Relaxed structures: Sc5SeS4

A uniaxial stress strained Sc5SeS4 along [100]. Positive strain is tensile. Indices refer to the conventional cell of the ordered crystal (Immm). On the cubic axes of the simpler crystal in which S and Se aren't told apart, [100] is of the type <110>. The atoms and the rest of the lattice relaxed, so that the only stress is the imposed one.

Sc5SeS4 (Immm), relaxed in PBEsol:
{"group": "Immm", "cell": {"a": 3.675, "b": 5.203, "c": 18.37}, "sites": [["S", "4j", 0, 0.5, 0.2029], ["S", "4j", 0, 0.5, 0.4], ["Sc", "2a", 0, 0, 0], ["Sc", "4i", 0, 0, 0.1992], ["Sc", "4i", 0, 0, 0.3925], ["Se", "2d", 0, 0.5, 0]]}

Sc5SeS4 (Immm), relaxed in r2SCAN+D3(BJ):
{"group": "Immm", "cell": {"a": 3.697, "b": 5.233, "c": 18.476}, "sites": [["S", "4j", 0, 0.5, 0.2026], ["S", "4j", 0, 0.5, 0.3998], ["Sc", "2a", 0, 0, 0], ["Sc", "4i", 0, 0, 0.1994], ["Sc", "4i", 0, 0, 0.3928], ["Se", "2d", 0, 0.5, 0]]}

Sc5SeS4 (Immm), relaxed in HSE06:
{"group": "Immm", "cell": {"a": 3.705, "b": 5.245, "c": 18.485}, "sites": [["S", "4j", 0, 0.5, 0.2028], ["S", "4j", 0, 0.5, 0.3999], ["Sc", "2a", 0, 0, 0], ["Sc", "4i", 0, 0, 0.1994], ["Sc", "4i", 0, 0, 0.3922], ["Se", "2d", 0, 0.5, 0]]}

Sc5SeS4 (Immm), relaxed in HSEsol:
{"group": "Immm", "cell": {"a": 3.672, "b": 5.197, "c": 18.319}, "sites": [["S", "4j", 0, 0.5, 0.2028], ["S", "4j", 0, 0.5, 0.4], ["Sc", "2a", 0, 0, 0], ["Sc", "4i", 0, 0, 0.1994], ["Sc", "4i", 0, 0, 0.3924], ["Se", "2d", 0, 0.5, 0]]}

Sc5SeS4 (Immm), -0.5% uniaxial strain along [100], relaxed in r2SCAN:
{"group": "Immm", "cell": {"a": 3.7, "b": 5.268, "c": 18.645}, "sites": [["S", "4j", 0, 0.5, 0.2026], ["S", "4j", 0, 0.5, 0.3998], ["Sc", "2a", 0, 0, 0], ["Sc", "4i", 0, 0, 0.1995], ["Sc", "4i", 0, 0, 0.3928], ["Se", "2d", 0, 0.5, 0]]}

Sc5SeS4 (Immm), -0.5% uniaxial strain along [100], relaxed in PBEsol:
{"group": "Immm", "cell": {"a": 3.656, "b": 5.204, "c": 18.428}, "sites": [["S", "4j", 0, 0.5, 0.2029], ["S", "4j", 0, 0.5, 0.4], ["Sc", "2a", 0, 0, 0], ["Sc", "4i", 0, 0, 0.1992], ["Sc", "4i", 0, 0, 0.3926], ["Se", "2d", 0, 0.5, 0]]}

Sc5SeS4 (Immm), -0.5% uniaxial strain along [100], relaxed in HSE06:
{"group": "Immm", "cell": {"a": 3.687, "b": 5.247, "c": 18.548}, "sites": [["S", "4j", 0, 0.5, 0.2028], ["S", "4j", 0, 0.5, 0.3999], ["Sc", "2a", 0, 0, 0], ["Sc", "4i", 0, 0, 0.1995], ["Sc", "4i", 0, 0, 0.3923], ["Se", "2d", 0, 0.5, 0]]}

Sc5SeS4 (Immm), -0.5% uniaxial strain along [100], relaxed in HSEsol:
{"group": "Immm", "cell": {"a": 3.654, "b": 5.198, "c": 18.381}, "sites": [["S", "4j", 0, 0.5, 0.2028], ["S", "4j", 0, 0.5, 0.3999], ["Sc", "2a", 0, 0, 0], ["Sc", "4i", 0, 0, 0.1994], ["Sc", "4i", 0, 0, 0.3925], ["Se", "2d", 0, 0.5, 0]]}

Sc5SeS4 (Immm), -1% uniaxial strain along [100], relaxed in r2SCAN:
{"group": "Immm", "cell": {"a": 3.682, "b": 5.27, "c": 18.699}, "sites": [["S", "4j", 0, 0.5, 0.2026], ["S", "4j", 0, 0.5, 0.3998], ["Sc", "2a", 0, 0, 0], ["Sc", "4i", 0, 0, 0.1995], ["Sc", "4i", 0, 0, 0.3928], ["Se", "2d", 0, 0.5, 0]]}

Sc5SeS4 (Immm), -1% uniaxial strain along [100], relaxed in PBEsol:
{"group": "Immm", "cell": {"a": 3.638, "b": 5.206, "c": 18.486}, "sites": [["S", "4j", 0, 0.5, 0.2029], ["S", "4j", 0, 0.5, 0.4], ["Sc", "2a", 0, 0, 0], ["Sc", "4i", 0, 0, 0.1992], ["Sc", "4i", 0, 0, 0.3926], ["Se", "2d", 0, 0.5, 0]]}

Sc5SeS4 (Immm), -1% uniaxial strain along [100], relaxed in HSE06:
{"group": "Immm", "cell": {"a": 3.668, "b": 5.248, "c": 18.611}, "sites": [["S", "4j", 0, 0.5, 0.2028], ["S", "4j", 0, 0.5, 0.3999], ["Sc", "2a", 0, 0, 0], ["Sc", "4i", 0, 0, 0.1995], ["Sc", "4i", 0, 0, 0.3924], ["Se", "2d", 0, 0.5, 0]]}

Sc5SeS4 (Immm), -1% uniaxial strain along [100], relaxed in HSEsol:
{"group": "Immm", "cell": {"a": 3.636, "b": 5.2, "c": 18.444}, "sites": [["S", "4j", 0, 0.5, 0.2028], ["S", "4j", 0, 0.5, 0.3999], ["Sc", "2a", 0, 0, 0], ["Sc", "4i", 0, 0, 0.1994], ["Sc", "4i", 0, 0, 0.3926], ["Se", "2d", 0, 0.5, 0]]}

Sc5SeS4 (Immm), -1.5% uniaxial strain along [100], relaxed in r2SCAN:
{"group": "Immm", "cell": {"a": 3.663, "b": 5.272, "c": 18.753}, "sites": [["S", "4j", 0, 0.5, 0.2026], ["S", "4j", 0, 0.5, 0.3998], ["Sc", "2a", 0, 0, 0], ["Sc", "4i", 0, 0, 0.1995], ["Sc", "4i", 0, 0, 0.3928], ["Se", "2d", 0, 0.5, 0]]}

Sc5SeS4 (Immm), -1.5% uniaxial strain along [100], relaxed in PBEsol:
{"group": "Immm", "cell": {"a": 3.62, "b": 5.207, "c": 18.545}, "sites": [["S", "4j", 0, 0.5, 0.2029], ["S", "4j", 0, 0.5, 0.4], ["Sc", "2a", 0, 0, 0], ["Sc", "4i", 0, 0, 0.1992], ["Sc", "4i", 0, 0, 0.3926], ["Se", "2d", 0, 0.5, 0]]}

Sc5SeS4 (Immm), -1.5% uniaxial strain along [100], relaxed in r2SCAN+D3(BJ):
{"group": "Immm", "cell": {"a": 3.641, "b": 5.239, "c": 18.641}, "sites": [["S", "4j", 0, 0.5, 0.2026], ["S", "4j", 0, 0.5, 0.3998], ["Sc", "2a", 0, 0, 0], ["Sc", "4i", 0, 0, 0.1994], ["Sc", "4i", 0, 0, 0.3929], ["Se", "2d", 0, 0.5, 0]]}

Sc5SeS4 (Immm), -1.5% uniaxial strain along [100], relaxed in HSE06:
{"group": "Immm", "cell": {"a": 3.65, "b": 5.25, "c": 18.67}, "sites": [["S", "4j", 0, 0.5, 0.2028], ["S", "4j", 0, 0.5, 0.3999], ["Sc", "2a", 0, 0, 0], ["Sc", "4i", 0, 0, 0.1995], ["Sc", "4i", 0, 0, 0.3925], ["Se", "2d", 0, 0.5, 0]]}

Sc5SeS4 (Immm), -1.5% uniaxial strain along [100], relaxed in HSEsol:
{"group": "Immm", "cell": {"a": 3.618, "b": 5.202, "c": 18.504}, "sites": [["S", "4j", 0, 0.5, 0.2028], ["S", "4j", 0, 0.5, 0.3999], ["Sc", "2a", 0, 0, 0], ["Sc", "4i", 0, 0, 0.1994], ["Sc", "4i", 0, 0, 0.3926], ["Se", "2d", 0, 0.5, 0]]}

Sc5SeS4 (Immm), -1.5% uniaxial strain along [100], other dimensions held, relaxed in r2SCAN:
{"group": "Immm", "cell": {"a": 3.663, "b": 5.267, "c": 18.594}, "sites": [["S", "4j", 0, 0.5, 0.2026], ["S", "4j", 0, 0.5, 0.3998], ["Sc", "2a", 0, 0, 0], ["Sc", "4i", 0, 0, 0.1995], ["Sc", "4i", 0, 0, 0.3929], ["Se", "2d", 0, 0.5, 0]]}

Sc5SeS4 (Immm), -1.5% uniaxial strain along [100], other dimensions held, relaxed in PBEsol:
{"group": "Immm", "cell": {"a": 3.62, "b": 5.203, "c": 18.371}, "sites": [["S", "4j", 0, 0.5, 0.2029], ["S", "4j", 0, 0.5, 0.4], ["Sc", "2a", 0, 0, 0], ["Sc", "4i", 0, 0, 0.1992], ["Sc", "4i", 0, 0, 0.3927], ["Se", "2d", 0, 0.5, 0]]}

Sc5SeS4 (Immm), -1.5% uniaxial strain along [100], other dimensions held, relaxed in HSE06:
{"group": "Immm", "cell": {"a": 3.65, "b": 5.245, "c": 18.485}, "sites": [["S", "4j", 0, 0.5, 0.2028], ["S", "4j", 0, 0.5, 0.4], ["Sc", "2a", 0, 0, 0], ["Sc", "4i", 0, 0, 0.1995], ["Sc", "4i", 0, 0, 0.3925], ["Se", "2d", 0, 0.5, 0]]}

Sc5SeS4 (Immm), -1.5% uniaxial strain along [100], other dimensions held, relaxed in HSEsol:
{"group": "Immm", "cell": {"a": 3.618, "b": 5.197, "c": 18.319}, "sites": [["S", "4j", 0, 0.5, 0.2028], ["S", "4j", 0, 0.5, 0.4], ["Sc", "2a", 0, 0, 0], ["Sc", "4i", 0, 0, 0.1994], ["Sc", "4i", 0, 0, 0.3927], ["Se", "2d", 0, 0.5, 0]]}
